Relaxed structures: Sn4GeSTe4

Biaxial strain was applied to Sn4GeSTe4 in the (11-20) plane. Positive strain is tensile. Indices refer to the conventional cell of the ordered crystal (R3m). The atoms and the rest of the lattice relaxed, so that the only stress is the imposed one.

Sn4GeSTe4 (R3m), +1% biaxial strain in the (11-20) plane, relaxed in PBE (VASP):
{"group": "Cm", "cell": {"a": 7.666, "b": 4.355, "c": 18.757, "beta": 97.83}, "sites": [["Ge", "2a", 0.0113, 0, 0.0071], ["S", "2a", 0.1957, 0.5, 0.1027], ["Sn", "2a", 0.1061, 0.5, 0.8069], ["Sn", "2a", 0.1983, 0, 0.5945], ["Sn", "2a", 0.2918, 0.5, 0.3823], ["Sn", "2a", 0.388, 0, 0.1693], ["Te", "2a", 0.0923, 0, 0.2907], ["Te", "2a", 0.3124, 0, 0.9285], ["Te", "2a", 0.4054, 0.5, 0.715], ["Te", "2a", 0.4987, 0, 0.5029]]}

Sn4GeSTe4 (R3m), +2% biaxial strain in the (11-20) plane, relaxed in PBE (VASP):
{"group": "Cm", "cell": {"a": 7.741, "b": 4.331, "c": 18.942, "beta": 97.83}, "sites": [["Ge", "2a", 0.0157, 0, 0.006], ["S", "2a", 0.1928, 0.5, 0.1038], ["Sn", "2a", 0.1085, 0.5, 0.8059], ["Sn", "2a", 0.1986, 0, 0.5938], ["Sn", "2a", 0.29, 0.5, 0.3818], ["Sn", "2a", 0.3853, 0, 0.1691], ["Te", "2a", 0.0897, 0, 0.2918], ["Te", "2a", 0.3147, 0, 0.9287], ["Te", "2a", 0.4066, 0.5, 0.7155], ["Te", "2a", 0.4981, 0, 0.5037]]}

Sn4GeSTe4 (R3m), +3% biaxial strain in the (11-20) plane, relaxed in PBE (VASP):
{"group": "Cm", "cell": {"a": 7.817, "b": 4.307, "c": 19.128, "beta": 97.83}, "sites": [["Ge", "2a", 0.0222, 0, 0.0048], ["S", "2a", 0.1886, 0.5, 0.1048], ["Sn", "2a", 0.1118, 0.5, 0.805], ["Sn", "2a", 0.1988, 0, 0.5932], ["Sn", "2a", 0.2869, 0.5, 0.3815], ["Sn", "2a", 0.3811, 0, 0.1691], ["Te", "2a", 0.0859, 0, 0.2927], ["Te", "2a", 0.3189, 0, 0.9287], ["Te", "2a", 0.4085, 0.5, 0.7159], ["Te", "2a", 0.4973, 0, 0.5044]]}

Sn4GeSTe4 (R3m), +3% biaxial strain in the (11-20) plane, other dimensions held, relaxed in PBE (VASP):
{"group": "Cm", "cell": {"a": 7.817, "b": 4.382, "c": 19.128, "beta": 97.83}, "sites": [["Ge", "2a", 0.0153, 0, 0.0045], ["S", "2a", 0.1928, 0.5, 0.1053], ["Sn", "2a", 0.108, 0.5, 0.8046], ["Sn", "2a", 0.1984, 0, 0.5927], ["Sn", "2a", 0.2895, 0.5, 0.3809], ["Sn", "2a", 0.3834, 0, 0.1683], ["Te", "2a", 0.0905, 0, 0.2932], ["Te", "2a", 0.3155, 0, 0.9292], ["Te", "2a", 0.4074, 0.5, 0.7165], ["Te", "2a", 0.4992, 0, 0.5049]]}
